Relaxed structures: WMoSe4

In strained WMoSe4, one Se atom in 16 (next to 3 Mo) was replaced by P or Cl. All runs used one cell of 24 atoms, in which the atoms and the lattice normal to the strained plane relaxed.

P substituting for Se (next to 3 Mo) in WMoSe4 (P-6m2), under -1.6% of biaxial strain in the (0001) plane, 1 in 16, relaxed in PBE+D3(BJ) (VASP):
{"group": "P3m1", "cell": {"a": 6.454, "c": 12.632}, "sites": [["Mo", "1c", "2/3", "1/3", 0.5051], ["Mo", "3d", 0.1649, 0.3299, 0.505], ["P", "1a", 0, 0, 0.626], ["Se", "1a", 0, 0, 0.3688], ["Se", "1c", "2/3", "1/3", 0.1315], ["Se", "1c", "2/3", "1/3", 0.8622], ["Se", "3d", 0.001, 0.5005, 0.6376], ["Se", "3d", 0.1654, 0.3307, 0.8615], ["Se", "3d", 0.167, 0.334, 0.132], ["Se", "3d", 0.5009, 0.0017, 0.3707], ["W", "1a", 0, 0, 0.9973], ["W", "3d", 0.0007, 0.5003, 0.9962]]}

Cl substituting for Se (next to 3 Mo) in WMoSe4 (P-6m2), under -1.6% of biaxial strain in the (0001) plane, 1 in 16, spin-polarized, relaxed in PBE+D3(BJ) (VASP):
{"group": "P3m1", "cell": {"a": 6.454, "c": 12.805}, "sites": [["Cl", "1a", 0, 0, 0.6299], ["Mo", "1c", "2/3", "1/3", 0.5003], ["Mo", "3d", 0.166, 0.332, 0.5007], ["Se", "1a", 0, 0, 0.3666], ["Se", "1c", "2/3", "1/3", 0.1332], ["Se", "1c", "2/3", "1/3", 0.8663], ["Se", "3d", 0.0031, 0.5016, 0.3681], ["Se", "3d", 0.1665, 0.333, 0.8662], ["Se", "3d", 0.1667, 0.3335, 0.1331], ["Se", "3d", 0.5004, 0.0009, 0.6336], ["W", "1a", 0, 0, 0.9998], ["W", "3d", 0.5001, 0.0001, 0.9996]]}
